Relaxed structures: SiGe

Biaxial strain was applied to SiGe in the (0001) plane. Positive strain is tensile. The atoms and the rest of the lattice relaxed, so that the only stress is the imposed one.

SiGe (P-6m2), -1.6% biaxial strain in the (0001) plane, relaxed in r2SCAN:
{"group": "P-6m2", "cell": {"a": 3.844, "c": 6.484}, "sites": [["Ge", "2h", "1/3", "2/3", 0.1895], ["Si", "2g", 0, 0, 0.3178]]}

SiGe (P-6m2), -0.8% biaxial strain in the (0001) plane, relaxed in r2SCAN:
{"group": "P-6m2", "cell": {"a": 3.876, "c": 6.469}, "sites": [["Ge", "2h", "1/3", "2/3", 0.1903], ["Si", "2g", 0, 0, 0.3172]]}

SiGe (P-6m2), +0.8% biaxial strain in the (0001) plane, relaxed in r2SCAN:
{"group": "P-6m2", "cell": {"a": 3.938, "c": 6.442}, "sites": [["Ge", "2h", "1/3", "2/3", 0.1917], ["Si", "2g", 0, 0, 0.3161]]}

SiGe (P-6m2), +1.6% biaxial strain in the (0001) plane, relaxed in r2SCAN:
{"group": "P-6m2", "cell": {"a": 3.969, "c": 6.43}, "sites": [["Ge", "2h", "1/3", "2/3", 0.1923], ["Si", "2g", 0, 0, 0.3156]]}

SiGe (P-6m2), +1.6% biaxial strain in the (0001) plane, other dimensions held, relaxed in r2SCAN:
{"group": "P-6m2", "cell": {"a": 3.969, "c": 6.455}, "sites": [["Ge", "2h", "1/3", "2/3", 0.1921], ["Si", "2g", 0, 0, 0.3159]]}
